Relaxed structures: Be2ZnCdSe4

In Be2ZnCdSe4, every Se atom was replaced by S or Te. Each began in the structure of Be2ZnCdSe4, and the atoms and the lattice relaxed within its symmetry.

Be2ZnCdSe4 (Pc), relaxed in HSE06:
{"group": "Pc", "cell": {"a": 6.403, "b": 6.696, "c": 10.12, "beta": 129.2}, "sites": [["Be", "2a", 0.1278, 0.1712, 0.1259], ["Be", "2a", 0.3759, 0.32, 0.8744], ["Cd", "2a", 0.8751, 0.3385, 0.3764], ["Se", "2a", 0.0414, 0.2965, 0.8906], ["Se", "2a", 0.268, 0.1442, 0.6516], ["Se", "2a", 0.4477, 0.353, 0.3595], ["Se", "2a", 0.7498, 0.1758, 0.0983], ["Zn", "2a", 0.6241, 0.1609, 0.6232]]}

Be2ZnCdSe4 (Pc), relaxed in HSEsol:
{"group": "Pc", "cell": {"a": 6.347, "b": 6.635, "c": 10.025, "beta": 129.23}, "sites": [["Be", "2a", 0.1278, 0.1708, 0.126], ["Be", "2a", 0.3758, 0.3206, 0.8744], ["Cd", "2a", 0.8748, 0.3382, 0.3764], ["Se", "2a", 0.04, 0.2972, 0.8898], ["Se", "2a", 0.2684, 0.1449, 0.6511], ["Se", "2a", 0.4491, 0.3523, 0.3602], ["Se", "2a", 0.7498, 0.175, 0.0989], ["Zn", "2a", 0.6241, 0.1613, 0.6232]]}

Be2ZnCdS4 (Pc), relaxed in PBEsol:
{"group": "Pc", "cell": {"a": 6.032, "b": 6.302, "c": 9.531, "beta": 129.18}, "sites": [["Be", "2a", 0.1279, 0.1708, 0.126], ["Be", "2a", 0.3759, 0.3193, 0.8745], ["Cd", "2a", 0.8745, 0.3387, 0.3764], ["S", "2a", 0.0428, 0.2932, 0.8907], ["S", "2a", 0.2707, 0.1432, 0.6533], ["S", "2a", 0.4444, 0.3535, 0.3594], ["S", "2a", 0.7495, 0.175, 0.0965], ["Zn", "2a", 0.6241, 0.1607, 0.6232]]}

Be2ZnCdS4 (Pc), relaxed in r2SCAN:
{"group": "Pc", "cell": {"a": 6.073, "b": 6.348, "c": 9.605, "beta": 129.14}, "sites": [["Be", "2a", 0.1275, 0.1705, 0.1258], ["Be", "2a", 0.376, 0.3184, 0.8746], ["Cd", "2a", 0.8751, 0.3387, 0.3765], ["S", "2a", 0.0425, 0.2926, 0.8905], ["S", "2a", 0.2713, 0.1432, 0.6536], ["S", "2a", 0.4439, 0.3537, 0.3595], ["S", "2a", 0.7493, 0.1747, 0.0964], ["Zn", "2a", 0.6242, 0.1606, 0.6231]]}

Be2ZnCdS4 (Pc), relaxed in HSEsol:
{"group": "Pc", "cell": {"a": 6.025, "b": 6.298, "c": 9.527, "beta": 129.16}, "sites": [["Be", "2a", 0.1277, 0.1711, 0.126], ["Be", "2a", 0.3758, 0.3191, 0.8745], ["Cd", "2a", 0.8753, 0.3387, 0.3766], ["S", "2a", 0.0429, 0.2936, 0.891], ["S", "2a", 0.2698, 0.1431, 0.6533], ["S", "2a", 0.4446, 0.3538, 0.359], ["S", "2a", 0.7495, 0.1758, 0.0967], ["Zn", "2a", 0.624, 0.1607, 0.623]]}

Be2ZnCdTe4 (Pc), relaxed in PBEsol:
{"group": "Pc", "cell": {"a": 6.889, "b": 7.201, "c": 10.855, "beta": 129.35}, "sites": [["Be", "2a", 0.128, 0.1703, 0.1263], ["Be", "2a", 0.3757, 0.3227, 0.8743], ["Cd", "2a", 0.8738, 0.3372, 0.3761], ["Te", "2a", 0.0346, 0.3027, 0.8874], ["Te", "2a", 0.2671, 0.1475, 0.6476], ["Te", "2a", 0.4566, 0.35, 0.3627], ["Te", "2a", 0.75, 0.1727, 0.1024], ["Zn", "2a", 0.6239, 0.1625, 0.6234]]}

Be2ZnCdTe4 (Pc), relaxed in r2SCAN:
{"group": "Pc", "cell": {"a": 6.958, "b": 7.271, "c": 10.963, "beta": 129.35}, "sites": [["Be", "2a", 0.1278, 0.1699, 0.1261], ["Be", "2a", 0.3759, 0.3222, 0.8744], ["Cd", "2a", 0.8736, 0.3373, 0.376], ["Te", "2a", 0.0339, 0.3026, 0.887], ["Te", "2a", 0.2675, 0.1478, 0.6473], ["Te", "2a", 0.4571, 0.3498, 0.3631], ["Te", "2a", 0.7499, 0.1722, 0.1026], ["Zn", "2a", 0.6241, 0.1622, 0.6235]]}

Be2ZnCdTe4 (Pc), relaxed in HSEsol:
{"group": "Pc", "cell": {"a": 6.882, "b": 7.194, "c": 10.844, "beta": 129.36}, "sites": [["Be", "2a", 0.1279, 0.1705, 0.1263], ["Be", "2a", 0.3757, 0.3227, 0.8743], ["Cd", "2a", 0.8741, 0.337, 0.3761], ["Te", "2a", 0.0347, 0.3033, 0.8877], ["Te", "2a", 0.2664, 0.1475, 0.6474], ["Te", "2a", 0.4571, 0.3502, 0.3624], ["Te", "2a", 0.75, 0.173, 0.1025], ["Zn", "2a", 0.624, 0.1627, 0.6234]]}

Be2ZnCdS4 (Pc), held on the lattice of Be2ZnCdSe4, relaxed in HSE06:
{"group": "Pc", "cell": {"a": 6.403, "b": 6.696, "c": 10.119, "beta": 129.2}, "sites": [["Be", "2a", 0.1278, 0.1705, 0.1248], ["Be", "2a", 0.3771, 0.3156, 0.8749], ["Cd", "2a", 0.8764, 0.3407, 0.3762], ["S", "2a", 0.0416, 0.2954, 0.8914], ["S", "2a", 0.2669, 0.1432, 0.6521], ["S", "2a", 0.4471, 0.3532, 0.3591], ["S", "2a", 0.748, 0.1758, 0.0975], ["Zn", "2a", 0.625, 0.1569, 0.624]]}

Be2ZnCdS4 (Pc), held on the lattice of Be2ZnCdSe4, relaxed in PBEsol:
{"group": "Pc", "cell": {"a": 6.359, "b": 6.645, "c": 10.039, "beta": 129.24}, "sites": [["Be", "2a", 0.1276, 0.1698, 0.125], ["Be", "2a", 0.3769, 0.3171, 0.8748], ["Cd", "2a", 0.8757, 0.3399, 0.376], ["S", "2a", 0.0396, 0.296, 0.89], ["S", "2a", 0.2683, 0.1442, 0.6515], ["S", "2a", 0.4487, 0.3521, 0.3605], ["S", "2a", 0.748, 0.174, 0.098], ["Zn", "2a", 0.625, 0.1579, 0.6242]]}

Be2ZnCdS4 (Pc), held on the lattice of Be2ZnCdSe4, relaxed in r2SCAN:
{"group": "Pc", "cell": {"a": 6.404, "b": 6.693, "c": 10.115, "beta": 129.22}, "sites": [["Be", "2a", 0.1274, 0.1693, 0.1247], ["Be", "2a", 0.3773, 0.3155, 0.875], ["Cd", "2a", 0.876, 0.3402, 0.3761], ["S", "2a", 0.0395, 0.295, 0.89], ["S", "2a", 0.2689, 0.144, 0.6518], ["S", "2a", 0.4481, 0.3523, 0.3606], ["S", "2a", 0.7476, 0.1736, 0.0978], ["Zn", "2a", 0.625, 0.1576, 0.624]]}

Be2ZnCdS4 (Pc), held on the lattice of Be2ZnCdSe4, relaxed in HSEsol:
{"group": "Pc", "cell": {"a": 6.347, "b": 6.635, "c": 10.025, "beta": 129.23}, "sites": [["Be", "2a", 0.1275, 0.1701, 0.125], ["Be", "2a", 0.3769, 0.3169, 0.8749], ["Cd", "2a", 0.8762, 0.34, 0.3761], ["S", "2a", 0.0396, 0.2964, 0.8903], ["S", "2a", 0.2674, 0.1443, 0.6512], ["S", "2a", 0.4491, 0.3522, 0.3602], ["S", "2a", 0.7481, 0.1747, 0.0984], ["Zn", "2a", 0.6249, 0.1579, 0.624]]}
